Relaxed structures: PbCdBr4

Biaxial strain was applied to a sheet of PbCdBr4 in its plane. Positive strain is tensile. Only the atoms relaxed in the strained cells.

A sheet of PbCdBr4, relaxed in PBEsol (GPAW):
6
Lattice="4.1196 0 0 0 7.3253 0 0 0 16.3791" pbc="T T F"
Br 2.06 1.437 6.541
Br 0 4.742 6.634
Pb 0 0 8.19
Cd 2.06 3.663 8.19
Br 0 2.583 9.745
Br 2.06 5.888 9.838

A sheet of PbCdBr4, -0.5% biaxial strain in its plane, relaxed in PBEsol (GPAW):
6
Lattice="4.0988 0 0 0 7.2886 0 0 0 16.3791" pbc="T T F"
Br 2.049 1.429 6.528
Br 0 4.718 6.624
Pb 0 0 8.19
Cd 2.049 3.644 8.19
Br 0 2.571 9.755
Br 2.049 5.859 9.852

A sheet of PbCdBr4, +0.5% biaxial strain in its plane, relaxed in PBEsol (GPAW):
6
Lattice="4.14 0 0 0 7.3618 0 0 0 16.3791" pbc="T T F"
Br 2.07 1.445 6.554
Br 0 4.766 6.645
Pb 0 0 8.19
Cd 2.07 3.681 8.19
Br 0 2.596 9.734
Br 2.07 5.917 9.825

A sheet of PbCdBr4, +1% biaxial strain in its plane, relaxed in PBEsol (GPAW):
6
Lattice="4.1606 0 0 0 7.3984 0 0 0 16.3791" pbc="T T F"
Br 2.08 1.453 6.568
Br 0 4.79 6.655
Pb 0 0 8.19
Cd 2.08 3.699 8.19
Br 0 2.608 9.724
Br 2.08 5.945 9.811
